Relaxed structures: HfFeNiSi2

In HfFeNiSi2, every Ni atom was replaced by Pt or Au. Each began in the structure of HfFeNiSi2, and the atoms and the lattice relaxed within its symmetry.

HfFeNiSi2 (I-4m2), relaxed in r2SCAN-L (VASP):
{"group": "I-4m2", "cell": {"a": 3.717, "c": 9.644}, "sites": [["Fe", "2c", 0, 0.5, 0.25], ["Hf", "2a", 0, 0, 0], ["Ni", "2d", 0, 0.5, 0.75], ["Si", "4e", 0, 0, 0.3804]]}

HfFeNiSi2 (I-4m2), relaxed in HSE06 (VASP):
{"group": "I-4m2", "cell": {"a": 3.712, "c": 9.528}, "sites": [["Fe", "2c", 0, 0.5, 0.25], ["Hf", "2a", 0, 0, 0], ["Ni", "2d", 0, 0.5, 0.75], ["Si", "4e", 0, 0, 0.3784]]}

HfFeNiSi2 (I-4m2), relaxed in WC (SIESTA):
{"group": "I-4m2", "cell": {"a": 3.712, "c": 9.633}, "sites": [["Fe", "2c", 0, 0.5, 0.25], ["Hf", "2a", 0, 0, 0], ["Ni", "2d", 0, 0.5, 0.75], ["Si", "4e", 0, 0, 0.3802]]}

HfFePtSi2 (I-4m2), relaxed in LDA (GPAW):
{"group": "I-4m2", "cell": {"a": 3.8, "c": 9.749}, "sites": [["Fe", "2c", 0, 0.5, 0.25], ["Hf", "2a", 0, 0, 0], ["Pt", "2d", 0, 0.5, 0.75], ["Si", "4e", 0, 0, 0.3841]]}

HfFePtSi2 (I-4m2), relaxed in r2SCAN (VASP):
{"group": "I-4m2", "cell": {"a": 3.844, "c": 9.801}, "sites": [["Fe", "2c", 0, 0.5, 0.25], ["Hf", "2a", 0, 0, 0], ["Pt", "2d", 0, 0.5, 0.75], ["Si", "4e", 0, 0, 0.3838]]}

HfFePtSi2 (I-4m2), relaxed in r2SCAN-L (VASP):
{"group": "I-4m2", "cell": {"a": 3.853, "c": 9.831}, "sites": [["Fe", "2c", 0, 0.5, 0.25], ["Hf", "2a", 0, 0, 0], ["Pt", "2d", 0, 0.5, 0.75], ["Si", "4e", 0, 0, 0.3847]]}

HfFePtSi2 (I-4m2), relaxed in HSE06 (VASP):
{"group": "I-4m2", "cell": {"a": 3.842, "c": 9.751}, "sites": [["Fe", "2c", 0, 0.5, 0.25], ["Hf", "2a", 0, 0, 0], ["Pt", "2d", 0, 0.5, 0.75], ["Si", "4e", 0, 0, 0.383]]}

HfFePtSi2 (I-4m2), relaxed in WC (SIESTA):
{"group": "I-4m2", "cell": {"a": 3.839, "c": 9.837}, "sites": [["Fe", "2c", 0, 0.5, 0.25], ["Hf", "2a", 0, 0, 0], ["Pt", "2d", 0, 0.5, 0.75], ["Si", "4e", 0, 0, 0.3845]]}

HfFeAuSi2 (I-4m2), relaxed in LDA (GPAW):
{"group": "I-4m2", "cell": {"a": 3.766, "c": 10.222}, "sites": [["Au", "2d", 0, 0.5, 0.75], ["Fe", "2c", 0, 0.5, 0.25], ["Hf", "2a", 0, 0, 0], ["Si", "4e", 0, 0, 0.3902]]}

HfFeAuSi2 (I-4m2), relaxed in r2SCAN-L (VASP):
{"group": "I-4m2", "cell": {"a": 3.809, "c": 10.34}, "sites": [["Au", "2d", 0, 0.5, 0.75], ["Fe", "2c", 0, 0.5, 0.25], ["Hf", "2a", 0, 0, 0], ["Si", "4e", 0, 0, 0.391]]}

HfFeAuSi2 (I-4m2), relaxed in HSE06 (VASP):
{"group": "I-4m2", "cell": {"a": 3.792, "c": 10.251}, "sites": [["Au", "2d", 0, 0.5, 0.75], ["Fe", "2c", 0, 0.5, 0.25], ["Hf", "2a", 0, 0, 0], ["Si", "4e", 0, 0, 0.3897]]}

HfFeAuSi2 (I-4m2), relaxed in WC (SIESTA):
{"group": "I-4m2", "cell": {"a": 3.799, "c": 10.335}, "sites": [["Au", "2d", 0, 0.5, 0.75], ["Fe", "2c", 0, 0.5, 0.25], ["Hf", "2a", 0, 0, 0], ["Si", "4e", 0, 0, 0.3905]]}

HfFePtSi2 (I-4m2), held on the lattice of HfFeNiSi2, relaxed in PBEsol (VASP):
{"group": "I-4m2", "cell": {"a": 3.699, "c": 9.61}, "sites": [["Fe", "2c", 0, 0.5, 0.25], ["Hf", "2a", 0, 0, 0], ["Pt", "2d", 0, 0.5, 0.75], ["Si", "4e", 0, 0, 0.3859]]}

HfFePtSi2 (I-4m2), held on the lattice of HfFeNiSi2, relaxed in LDA (GPAW):
{"group": "I-4m2", "cell": {"a": 3.673, "c": 9.544}, "sites": [["Fe", "2c", 0, 0.5, 0.25], ["Hf", "2a", 0, 0, 0], ["Pt", "2d", 0, 0.5, 0.75], ["Si", "4e", 0, 0, 0.3859]]}

HfFePtSi2 (I-4m2), held on the lattice of HfFeNiSi2, relaxed in r2SCAN (VASP):
{"group": "I-4m2", "cell": {"a": 3.71, "c": 9.616}, "sites": [["Fe", "2c", 0, 0.5, 0.25], ["Hf", "2a", 0, 0, 0], ["Pt", "2d", 0, 0.5, 0.75], ["Si", "4e", 0, 0, 0.3857]]}

HfFePtSi2 (I-4m2), held on the lattice of HfFeNiSi2, relaxed in r2SCAN-L (VASP):
{"group": "I-4m2", "cell": {"a": 3.717, "c": 9.644}, "sites": [["Fe", "2c", 0, 0.5, 0.25], ["Hf", "2a", 0, 0, 0], ["Pt", "2d", 0, 0.5, 0.75], ["Si", "4e", 0, 0, 0.3864]]}

HfFePtSi2 (I-4m2), held on the lattice of HfFeNiSi2, relaxed in HSE06 (VASP):
{"group": "I-4m2", "cell": {"a": 3.712, "c": 9.529}, "sites": [["Fe", "2c", 0, 0.5, 0.25], ["Hf", "2a", 0, 0, 0], ["Pt", "2d", 0, 0.5, 0.75], ["Si", "4e", 0, 0, 0.3848]]}

HfFePtSi2 (I-4m2), held on the lattice of HfFeNiSi2, relaxed in WC (SIESTA):
{"group": "I-4m2", "cell": {"a": 3.712, "c": 9.634}, "sites": [["Fe", "2c", 0, 0.5, 0.25], ["Hf", "2a", 0, 0, 0], ["Pt", "2d", 0, 0.5, 0.75], ["Si", "4e", 0, 0, 0.3862]]}
